Computed properties of ZrNbSn2Te8 (Pm)

ZrNbSn2Te8 was derived from ZrNbSn2S8 (Pm; itself made from SnS2 by substitution) by replacing S by Te.

We optimised the atoms and lattice with plane-wave r2SCAN+D3(BJ) in VASP, keeping the symmetry. We then ran the hybrid HSE06+D3(BJ) (VASP) on the result. For comparison we relaxed it with rev-vdW-DF2 (VASP).

Computing times, on virtual CPUs of a shared Intel Xeon server
Method | k-points | One run
r2SCAN+D3(BJ) (VASP) | 5×8×3 | not given
r2SCAN+D3(BJ) (GPAW) | 5×8×3 | 8.5 min on 8 CPUs
rev-vdW-DF2 (VASP) | 5×8×3 | not given
MS0 (VASP) | 5×8×3 | not given
HSE06+D3(BJ) (VASP) | 6×8×4 | not given
One run is the wall time to compute the 12-atom cell from scratch, at fixed geometry with those k-points, plus any analysis of its bands, orbitals and charges, which differs between methods. HSE06+D3(BJ) (VASP) takes its exact exchange from every second k-point along each axis.

HSE06+D3(BJ) tends to make a metal's bands too wide and its moments too large, so a GGA is often nearer to measurement. The density of states is a broadened average over interpolated bands, and can be 20% or more from the value at the Fermi level itself. A review of the runs doubts the density of states, as the average over energy may be far from the value at the Fermi level itself, and can even change the other way.

Monoclinic, Pm (No. 6), with a = 7.345 Å, b = 3.884 Å, c = 13.275 Å, β = 90.4°
Te 1b (0.171, 1/2, 0.2426), 1a (0.324, 0, 0.7455), 1a (0.011, 0, 0.9984), 1a (0.030, 0, 0.5085), 1a (0.666, 0, 0.2451), 1b (0.847, 1/2, 0.7472), 1b (0.449, 1/2, 0.0042), 1b (0.502, 1/2, 0.5086)
Zr 1a (0.343, 0, 0.3702)
Nb 1b (0.155, 1/2, 0.8614)
Sn 1b (0.836, 1/2, 0.3816), 1a (0.666, 0, 0.8867)

Formation energy (eV/atom): r2SCAN+D3(BJ) gives −0.429, rev-vdW-DF2 gives −0.352
Volume per atom (Å³): r2SCAN+D3(BJ) gives 31.56, rev-vdW-DF2 gives 31.01
Density of states within 0.4 eV of E_F (states/eV per atom): r2SCAN+D3(BJ) gives 0.41, HSE06+D3(BJ) gives 0.30, rev-vdW-DF2 gives 0.52

It has no band gap in r2SCAN+D3(BJ), and the states at the Fermi level are mainly Te p and Nb d. It has none in HSE06+D3(BJ) either.